Computed properties of NbVS5 (P4/nmm)

NbVS5 was derived from NbVO5 (P4/nmm) by replacing O by S.

Structure relaxed by r2SCAN in the program VASP. Relaxed separately: PBEsol (Quantum ESPRESSO) and the machine-learned potential PET-MAD-S 1.6.

Computing times, on virtual CPUs of a shared AMD EPYC server
Method | k-points | One run
r2SCAN (VASP) | 3×3×5 | not given
r2SCAN (GPAW) | 3×3×5 | 70 min on 8 CPUs
PBEsol (Quantum ESPRESSO) | 3×3×5 | not given
TASK (VASP) | 3×3×5 | not given
HSE06 (VASP) | 2×2×3 | not given
PET-MAD-S 1.6 | n/a | under 1 s on 1 CPU
PBEsol+DMFT (w2dynamics) | 8×4×4 | not given
One run is the wall time to compute the 14-atom cell from scratch, at fixed geometry with those k-points, plus any analysis of its bands, orbitals and charges, which differs between methods. DMFT's k-points and times are for primitive cells, which can have fewer atoms, and one run covers its bands and all the iterations of its loop.

A machine-learned potential finds that this structure, once disturbed, distorts and gains at least 22 meV per atom. The formation energy's elemental references include the S8 molecule.

The crystal is tetragonal, P4/nmm (No. 129, origin choice 1), with a = 8.203 Å, c = 5.217 Å. Its sites are S 2c (0, 1/2, 0.272), 8i (0.205, 0, 0.252); V 2a (0, 0, 0); Nb 2c (1/2, 0, 0.312). Nb has 5 S at 2.17 to 2.44 Å; V has 4 S at 2.14 Å.

Formation energy (eV/atom): r2SCAN gives −0.680, PBEsol gives −0.548
Volume per atom (Å³): r2SCAN gives 25.08, PBEsol gives 23.38, PET-MAD-S 1.6 gives 25.56
Bulk modulus (GPa): PET-MAD-S 1.6 gives 28

It has no band gap in r2SCAN. Dynamical mean-field theory (PBEsol+DMFT in w2dynamics; U = 3 eV and J = 0.48 eV on Nb d; U = 4.9 eV and J = 0.64 eV on V d; a static U of 3 eV on S p) describes the paramagnet at 600 K. Such results depend on U and J, and some true Mott insulators stay metals. The paramagnet is a Fermi liquid. It has a mass enhancement of 1.1 and no large unscreened d moment.

At 0 K, PET-MAD-S 1.6 finds it unstable, with imaginary vibration at the zone centre (down to 65i cm⁻¹).